Relaxed structures: TiW2MoCo8

In TiW2MoCo8, every Mo atom was replaced by Cr, Cu, Nb or Ta. Each began in the structure of TiW2MoCo8, and the atoms and the lattice relaxed within its symmetry.

TiW2MoCo8 (P3m1), spin-polarized, relaxed in r2SCAN (VASP):
{"group": "P3m1", "cell": {"a": 4.711, "c": 7.666}, "sites": [["Co", "1a", 0, 0, 0.4996], ["Co", "1a", 0, 0, 0.9996], ["Co", "3d", 0.1704, 0.3407, 0.7502], ["Co", "3d", 0.3411, 0.1706, 0.2497], ["Mo", "1b", "1/3", "2/3", 0.4456], ["Ti", "1b", "1/3", "2/3", 0.061], ["W", "1c", "2/3", "1/3", 0.5602], ["W", "1c", "2/3", "1/3", 0.9341]]}

TiW2MoCo8 (P3m1), spin-polarized, relaxed in PBEsol (VASP):
{"group": "P3m1", "cell": {"a": 4.619, "c": 7.536}, "sites": [["Co", "1a", 0, 0, 0.0019], ["Co", "1a", 0, 0, 0.4995], ["Co", "3d", 0.1685, 0.337, 0.7516], ["Co", "3d", 0.338, 0.169, 0.2492], ["Mo", "1b", "1/3", "2/3", 0.4374], ["Ti", "1b", "1/3", "2/3", 0.0689], ["W", "1c", "2/3", "1/3", 0.564], ["W", "1c", "2/3", "1/3", 0.9259]]}

TiW2CrCo8 (P3m1), spin-polarized, relaxed in PBEsol (VASP):
{"group": "P3m1", "cell": {"a": 4.601, "c": 7.491}, "sites": [["Co", "1a", 0, 0, 0.4981], ["Co", "1a", 0, 0, 0.9996], ["Co", "3d", 0.1694, 0.3388, 0.7495], ["Co", "3d", 0.3382, 0.1691, 0.2497], ["Cr", "1b", "1/3", "2/3", 0.4473], ["Ti", "1b", "1/3", "2/3", 0.0772], ["W", "1c", "2/3", "1/3", 0.5568], ["W", "1c", "2/3", "1/3", 0.9235]]}

TiW2CuCo8 (P3m1), spin-polarized, relaxed in PBEsol (VASP):
{"group": "P3m1", "cell": {"a": 4.598, "c": 7.475}, "sites": [["Co", "1a", 0, 0, 0.4975], ["Co", "1a", 0, 0, 0.9966], ["Co", "3d", 0.1704, 0.3409, 0.7497], ["Co", "3d", 0.3391, 0.1696, 0.2489], ["Cu", "1b", "1/3", "2/3", 0.4446], ["Ti", "1b", "1/3", "2/3", 0.086], ["W", "1c", "2/3", "1/3", 0.5565], ["W", "1c", "2/3", "1/3", 0.9232]]}

TiW2NbCo8 (P3m1), spin-polarized, relaxed in r2SCAN (VASP):
{"group": "P3m1", "cell": {"a": 4.736, "c": 7.707}, "sites": [["Co", "1a", 0, 0, 0.4984], ["Co", "1a", 0, 0, 0.9995], ["Co", "3d", 0.17, 0.34, 0.7512], ["Co", "3d", 0.3415, 0.1707, 0.2488], ["Nb", "1b", "1/3", "2/3", 0.4435], ["Ti", "1b", "1/3", "2/3", 0.0536], ["W", "1c", "2/3", "1/3", 0.5682], ["W", "1c", "2/3", "1/3", 0.9366]]}

TiW2TaCo8 (P3m1), spin-polarized, relaxed in PBEsol (VASP):
{"group": "P3m1", "cell": {"a": 4.644, "c": 7.562}, "sites": [["Co", "1a", 0, 0, 0.0023], ["Co", "1a", 0, 0, 0.4991], ["Co", "3d", 0.1678, 0.3355, 0.7514], ["Co", "3d", 0.3381, 0.1691, 0.2486], ["Ta", "1b", "1/3", "2/3", 0.4358], ["Ti", "1b", "1/3", "2/3", 0.0593], ["W", "1c", "2/3", "1/3", 0.5732], ["W", "1c", "2/3", "1/3", 0.9302]]}
